Relaxed structures: Pb2SSe

One point defect at a time was put into Pb2SSe: S vacancy; Se-on-S antisite; Se-on-Pb antisite. The perfect cell has 28 atoms. Its lattice was held, and the atoms relaxed.

A neutral S vacancy in Pb2SSe (R-3m), 28-atom cell, relaxed in PBE (VASP):
{"group": "R-3", "cell": {"a": 11.434, "c": 21.177}, "sites": [["Pb", "6c", 0, 0, 0.2467], ["Pb", "18f", 0.045, 0.2363, 0.4204], ["Pb", "18f", 0.0488, 0.2384, 0.9132], ["S", "18f", 0.0503, 0.2411, 0.1665], ["Se", "3a", 0, 0, 0], ["Se", "18f", 0.0422, 0.238, 0.6684]]}

A neutral Se-on-Pb antisite in Pb2SSe (R-3m), 28-atom cell, relaxed in PBE (VASP):
{"group": "R3", "cell": {"a": 11.434, "c": 21.177}, "sites": [["Pb", "3a", 0, 0, 0.2491], ["Pb", "9b", 0.0482, 0.233, 0.9085], ["Pb", "9b", 0.0515, 0.2372, 0.4209], ["Pb", "9b", 0.1379, 0.7138, 0.2442], ["Pb", "9b", 0.1412, 0.7095, 0.7548], ["S", "3a", 0, 0, 0.5018], ["S", "9b", 0.0457, 0.2378, 0.1724], ["S", "9b", 0.1349, 0.7137, 0.5062], ["Se", "3a", 0, 0, 0.0044], ["Se", "3a", 0, 0, 0.6893], ["Se", "9b", 0.0531, 0.2467, 0.6737], ["Se", "9b", 0.1439, 0.7159, 0.0044]]}
